Relaxed structures: AgAlSe2

The amount of V in AgAlSe2 was varied, by putting it in place of one Ag atom in cells of 40 and 16 atoms. In each cell the atoms and the lattice relaxed.

V substituting for Ag in AgAlSe2 (I-42d), 10% V, spin-polarized, relaxed in r2SCAN:
{"group": "I-4", "cell": {"a": 13.452, "c": 10.852}, "sites": [["Ag", "2c", 0, 0.5, 0.25], ["Ag", "8g", 0.0987, 0.8052, 0.7415], ["Ag", "8g", 0.1014, 0.2984, 0.9994], ["Al", "2a", 0, 0, 0], ["Al", "2d", 0, 0.5, 0.75], ["Al", "8g", 0.1008, 0.8003, 0.2526], ["Al", "8g", 0.1018, 0.3034, 0.5021], ["Se", "8g", 0.0355, 0.6418, 0.6248], ["Se", "8g", 0.0393, 0.1649, 0.3854], ["Se", "8g", 0.0571, 0.1344, 0.8732], ["Se", "8g", 0.0632, 0.6589, 0.1263], ["Se", "8g", 0.2364, 0.2461, 0.6282], ["V", "2b", 0, 0, 0.5]]}

V substituting for Ag in AgAlSe2 (I-42d), 10% V, spin-polarized, relaxed in PBEsol:
{"group": "I-4", "cell": {"a": 13.233, "c": 10.947}, "sites": [["Ag", "2c", 0, 0.5, 0.25], ["Ag", "8g", 0.0977, 0.1929, 0.7607], ["Ag", "8g", 0.1021, 0.702, 0.5006], ["Al", "2b", 0, 0, 0.5], ["Al", "2d", 0, 0.5, 0.75], ["Al", "8g", 0.101, 0.1999, 0.247], ["Al", "8g", 0.1025, 0.6955, 0.9969], ["Se", "8g", 0.0388, 0.3566, 0.8752], ["Se", "8g", 0.04, 0.8378, 0.1124], ["Se", "8g", 0.0557, 0.8627, 0.6271], ["Se", "8g", 0.0595, 0.3424, 0.3737], ["Se", "8g", 0.24, 0.7511, 0.8703], ["V", "2a", 0, 0, 0]]}

V substituting for Ag in AgAlSe2 (I-42d), 25% V, spin-polarized, relaxed in r2SCAN:
16
Lattice="3.0208 3.0231 5.3548 -3.0208 -3.0231 5.3548 6.0379 -6.0428 0" pbc="T T T"
Se 4.343 -4.54 1.305
Se 1.747 -1.548 1.42
Ag 6.039 -3.021 2.694
Al 3.02 0.001 2.733
Se 4.571 -7.343 3.933
Se 1.465 -4.744 3.933
Se 4.524 -1.299 4.055
Se 1.515 1.3 4.055
Ag -2.918 -3.036 5.349
Ag 2.916 -3.008 5.349
Al 0.009 -6.047 5.357
Al 6.027 -6.04 5.357
Se 4.714 -4.525 6.66
Se 1.272 -1.474 6.775
Al 6.039 -3.021 7.981
V 3.02 0.001 8.01

V substituting for Ag in AgAlSe2 (I-42d), 25% V, spin-polarized, relaxed in PBEsol:
16
Lattice="2.9473 2.9778 5.4144 -2.9473 -2.9778 5.4144 5.9128 -5.9738 0" pbc="T T T"
Se 4.321 -4.511 1.291
Se 1.644 -1.573 1.461
Al 2.952 -0.005 2.748
V 0.005 -2.982 2.8
Se 4.467 -7.277 3.997
Se 1.455 -4.662 3.997
Se 4.426 -1.34 4.076
Se 1.477 1.33 4.076
Al 5.912 -5.953 5.425
Ag -2.804 -3.039 5.384
Ag 2.813 -2.926 5.384
Al 5.905 -0.03 5.425
Se 4.549 -4.45 6.706
Se 1.312 -1.414 6.875
Al 5.908 -2.991 8.042
Ag 2.961 -5.969 8.114
